Relaxed structures: Au4Ag2ZnCd

A uniaxial stress strained Au4Ag2ZnCd along [110]. Positive strain is tensile. Indices refer to the conventional cell of the ordered crystal (I4/mmm). On the tetragonal axes of the simpler crystal in which Cd and Zn aren't told apart, [110] is of the type <100>. The atoms and the rest of the lattice relaxed, so that the only stress is the imposed one.

Au4Ag2ZnCd (I4/mmm), relaxed in HSE03:
{"group": "I4/mmm", "cell": {"a": 4.231, "c": 15.694}, "sites": [["Ag", "4e", 0, 0, 0.2497], ["Au", "8g", 0, 0.5, 0.1215], ["Cd", "2a", 0, 0, 0], ["Zn", "2b", 0, 0, 0.5]]}

Au4Ag2ZnCd (I4/mmm), +1% uniaxial strain along [110], relaxed in r2SCAN:
{"group": "Fmmm", "cell": {"a": 5.91, "b": 5.998, "c": 15.636}, "sites": [["Ag", "8i", 0, 0, 0.2502], ["Au", "16j", 0.25, 0.25, 0.1212], ["Cd", "4b", 0, 0, 0.5], ["Zn", "4a", 0, 0, 0]]}

Au4Ag2ZnCd (I4/mmm), +1% uniaxial strain along [110], relaxed in PBEsol:
{"group": "Fmmm", "cell": {"a": 5.841, "b": 5.914, "c": 15.568}, "sites": [["Ag", "8i", 0, 0, 0.2503], ["Au", "16j", 0.25, 0.25, 0.122], ["Cd", "4b", 0, 0, 0.5], ["Zn", "4a", 0, 0, 0]]}

Au4Ag2ZnCd (I4/mmm), +1% uniaxial strain along [110], relaxed in HSE03:
{"group": "Fmmm", "cell": {"a": 5.973, "b": 6.044, "c": 15.606}, "sites": [["Ag", "8i", 0, 0, 0.2503], ["Au", "16j", 0.25, 0.25, 0.1214], ["Cd", "4b", 0, 0, 0.5], ["Zn", "4a", 0, 0, 0]]}

Au4Ag2ZnCd (I4/mmm), +2% uniaxial strain along [110], relaxed in r2SCAN:
{"group": "Fmmm", "cell": {"a": 5.909, "b": 6.057, "c": 15.498}, "sites": [["Ag", "8i", 0, 0, 0.2501], ["Au", "16j", 0.25, 0.25, 0.1212], ["Cd", "4b", 0, 0, 0.5], ["Zn", "4a", 0, 0, 0]]}

Au4Ag2ZnCd (I4/mmm), +2% uniaxial strain along [110], relaxed in PBEsol:
{"group": "Fmmm", "cell": {"a": 5.829, "b": 5.973, "c": 15.468}, "sites": [["Ag", "8i", 0, 0, 0.2502], ["Au", "16j", 0.25, 0.25, 0.122], ["Cd", "4b", 0, 0, 0.5], ["Zn", "4a", 0, 0, 0]]}

Au4Ag2ZnCd (I4/mmm), +2% uniaxial strain along [110], relaxed in HSE03:
{"group": "Fmmm", "cell": {"a": 5.958, "b": 6.104, "c": 15.527}, "sites": [["Ag", "8i", 0, 0, 0.2502], ["Au", "16j", 0.25, 0.25, 0.1214], ["Cd", "4b", 0, 0, 0.5], ["Zn", "4a", 0, 0, 0]]}

Au4Ag2ZnCd (I4/mmm), +3% uniaxial strain along [110], relaxed in r2SCAN (doubtful: two programs disagree under PBEsol):
{"group": "Fmmm", "cell": {"a": 5.931, "b": 6.116, "c": 15.311}, "sites": [["Ag", "8i", 0, 0, 0.25], ["Au", "16j", 0.25, 0.25, 0.1211], ["Cd", "4b", 0, 0, 0.5], ["Zn", "4a", 0, 0, 0]]}

Au4Ag2ZnCd (I4/mmm), +3% uniaxial strain along [110], relaxed in PBEsol (doubtful: two programs disagree under PBEsol):
{"group": "Fmmm", "cell": {"a": 5.825, "b": 6.031, "c": 15.347}, "sites": [["Ag", "8i", 0, 0, 0.2502], ["Au", "16j", 0.25, 0.25, 0.122], ["Cd", "4b", 0, 0, 0.5], ["Zn", "4a", 0, 0, 0]]}

Au4Ag2ZnCd (I4/mmm), +3% uniaxial strain along [110], relaxed in HSE03:
{"group": "Fmmm", "cell": {"a": 5.937, "b": 6.164, "c": 15.445}, "sites": [["Ag", "8i", 0, 0, 0.2502], ["Au", "16j", 0.25, 0.25, 0.1214], ["Cd", "4b", 0, 0, 0.5], ["Zn", "4a", 0, 0, 0]]}

Au4Ag2ZnCd (I4/mmm), +3% uniaxial strain along [110], relaxed in HSE06:
{"group": "Fmmm", "cell": {"a": 5.93, "b": 6.158, "c": 15.435}, "sites": [["Ag", "8i", 0, 0, 0.2502], ["Au", "16j", 0.25, 0.25, 0.1214], ["Cd", "4b", 0, 0, 0.5], ["Zn", "4a", 0, 0, 0]]}

Au4Ag2ZnCd (I4/mmm), +3% uniaxial strain along [110], other dimensions held, relaxed in r2SCAN:
{"group": "Fmmm", "cell": {"a": 5.938, "b": 6.116, "c": 15.706}, "sites": [["Ag", "8i", 0, 0, 0.2501], ["Au", "16j", 0.25, 0.25, 0.1211], ["Cd", "4b", 0, 0, 0.5], ["Zn", "4a", 0, 0, 0]]}

Au4Ag2ZnCd (I4/mmm), +3% uniaxial strain along [110], other dimensions held, relaxed in PBEsol:
{"group": "Fmmm", "cell": {"a": 5.855, "b": 6.031, "c": 15.668}, "sites": [["Ag", "8i", 0, 0, 0.2503], ["Au", "16j", 0.25, 0.25, 0.122], ["Cd", "4b", 0, 0, 0.5], ["Zn", "4a", 0, 0, 0]]}

Au4Ag2ZnCd (I4/mmm), +3% uniaxial strain along [110], other dimensions held, relaxed in HSE03:
{"group": "Fmmm", "cell": {"a": 5.984, "b": 6.164, "c": 15.692}, "sites": [["Ag", "8i", 0, 0, 0.2503], ["Au", "16j", 0.25, 0.25, 0.1212], ["Cd", "4b", 0, 0, 0.5], ["Zn", "4a", 0, 0, 0]]}
